Relaxed structures: Ca2MgO3

In Ca2MgO3, every O atom was replaced by S or Se. Each began in the structure of Ca2MgO3, and the atoms and the lattice relaxed within its symmetry.

Ca2MgO3 (Immm), relaxed in PBEsol (Quantum ESPRESSO):
{"group": "Immm", "cell": {"a": 3.231, "b": 4.657, "c": 9.756}, "sites": [["Ca", "4i", 0, 0, 0.3343], ["Mg", "2a", 0, 0, 0], ["O", "2d", 0, 0.5, 0], ["O", "4j", 0, 0.5, 0.3476]]}

Ca2MgO3 (Immm), relaxed in rev-vdW-DF2 (VASP):
{"group": "Immm", "cell": {"a": 3.245, "b": 4.685, "c": 9.809}, "sites": [["Ca", "4i", 0, 0, 0.3342], ["Mg", "2a", 0, 0, 0], ["O", "2d", 0, 0.5, 0], ["O", "4j", 0, 0.5, 0.3484]]}

Ca2MgS3 (Immm), relaxed in rev-vdW-DF2 (VASP):
{"group": "Immm", "cell": {"a": 3.888, "b": 5.573, "c": 11.679}, "sites": [["Ca", "4i", 0, 0, 0.3323], ["Mg", "2a", 0, 0, 0], ["S", "2d", 0, 0.5, 0], ["S", "4j", 0, 0.5, 0.345]]}

Ca2MgSe3 (Immm), relaxed in rev-vdW-DF2 (VASP):
{"group": "Immm", "cell": {"a": 4.068, "b": 5.823, "c": 12.215}, "sites": [["Ca", "4i", 0, 0, 0.3321], ["Mg", "2a", 0, 0, 0], ["Se", "2d", 0, 0.5, 0], ["Se", "4j", 0, 0.5, 0.3444]]}
